Relaxed structures: MoCr2Si6

Biaxial strain was applied to MoCr2Si6 in the (001) plane. Positive strain is tensile. Indices refer to the conventional cell of the ordered crystal (C222). On the hexagonal axes of the simpler crystal in which Cr and Mo aren't told apart, (001) is of the type {0001}. The atoms and the rest of the lattice relaxed, so that the only stress is the imposed one.

MoCr2Si6 (C222), relaxed in PBE (VASP):
{"group": "C222", "cell": {"a": 4.505, "b": 7.755, "c": 6.44}, "sites": [["Cr", "4k", 0.25, 0.25, 0.3351], ["Mo", "2b", 0, 0.5, 0], ["Si", "4g", 0, 0.1664, 0], ["Si", "8l", 0.2446, 0.0846, 0.661]]}

MoCr2Si6 (C222), -0.5% biaxial strain in the (001) plane, relaxed in PBE (VASP):
{"group": "C222", "cell": {"a": 4.482, "b": 7.716, "c": 6.458}, "sites": [["Cr", "4k", 0.25, 0.25, 0.3352], ["Mo", "2b", 0, 0.5, 0], ["Si", "4g", 0, 0.1664, 0], ["Si", "8l", 0.2447, 0.0845, 0.661]]}

MoCr2Si6 (C222), +0.5% biaxial strain in the (001) plane, relaxed in PBE (VASP):
{"group": "C222", "cell": {"a": 4.527, "b": 7.794, "c": 6.423}, "sites": [["Cr", "4k", 0.25, 0.25, 0.335], ["Mo", "2b", 0, 0.5, 0], ["Si", "4g", 0, 0.1665, 0], ["Si", "8l", 0.2445, 0.0847, 0.661]]}

MoCr2Si6 (C222), +1% biaxial strain in the (001) plane, relaxed in PBE (VASP):
{"group": "C222", "cell": {"a": 4.55, "b": 7.832, "c": 6.406}, "sites": [["Cr", "4k", 0.25, 0.25, 0.335], ["Mo", "2b", 0, 0.5, 0], ["Si", "4g", 0, 0.1665, 0], ["Si", "8l", 0.2444, 0.0848, 0.661]]}

MoCr2Si6 (C222), +1% biaxial strain in the (001) plane, other dimensions held, relaxed in PBE (VASP):
{"group": "C222", "cell": {"a": 4.55, "b": 7.832, "c": 6.44}, "sites": [["Cr", "4k", 0.25, 0.25, 0.3351], ["Mo", "2b", 0, 0.5, 0], ["Si", "4g", 0, 0.1665, 0], ["Si", "8l", 0.2444, 0.0847, 0.661]]}
